Relaxed structures: InCu3O2

In InCu3O2, one O atom in 8 was replaced by N, F or Cl. All runs used one cell of 24 atoms, in which the atoms and the lattice relaxed.

N substituting for O in InCu3O2 (R-3m), 1 in 8, relaxed in PBEsol (VASP):
{"group": "R3m", "cell": {"a": 11.446, "c": 9.662}, "sites": [["Cu", "9b", 0.0835, 0.167, 0.6712], ["Cu", "9b", 0.1649, 0.0824, 0.3262], ["Cu", "18c", 0.0016, 0.2497, 0.0031], ["In", "3a", 0, 0, 0.9782], ["In", "9b", 0.1669, 0.3338, 0.3364], ["N", "3a", 0, 0, 0.7485], ["O", "3a", 0, 0, 0.2382], ["O", "9b", 0.168, 0.3361, 0.5878], ["O", "9b", 0.1691, 0.3383, 0.0838]]}

F substituting for O in InCu3O2 (R-3m), 1 in 8, relaxed in PBEsol (VASP):
{"group": "R3m", "cell": {"a": 11.151, "c": 10.139}, "sites": [["Cu", "9b", 0.0712, 0.1425, 0.5778], ["Cu", "9b", 0.1643, 0.0822, 0.3598], ["Cu", "18c", 0.0846, 0.4176, 0.6716], ["F", "3a", 0, 0, 0.8054], ["In", "3a", 0, 0, 0.0234], ["In", "9b", 0.1826, 0.3652, 0.3476], ["O", "3a", 0, 0, 0.2647], ["O", "9b", 0.0078, 0.5039, 0.764], ["O", "9b", 0.1713, 0.3426, 0.5762]]}

Cl substituting for O in InCu3O2 (R-3m), 1 in 8, relaxed in PBEsol (VASP):
{"group": "R3m", "cell": {"a": 11.094, "c": 10.56}, "sites": [["Cl", "3a", 0, 0, 0.7956], ["Cu", "9b", 0.072, 0.144, 0.5735], ["Cu", "9b", 0.1684, 0.0842, 0.3708], ["Cu", "18c", 0.0881, 0.4194, 0.6663], ["In", "3a", 0, 0, 0.0687], ["In", "9b", 0.1772, 0.3543, 0.3436], ["O", "3a", 0, 0, 0.2796], ["O", "9b", 0.0177, 0.5088, 0.7616], ["O", "9b", 0.1719, 0.3437, 0.57]]}
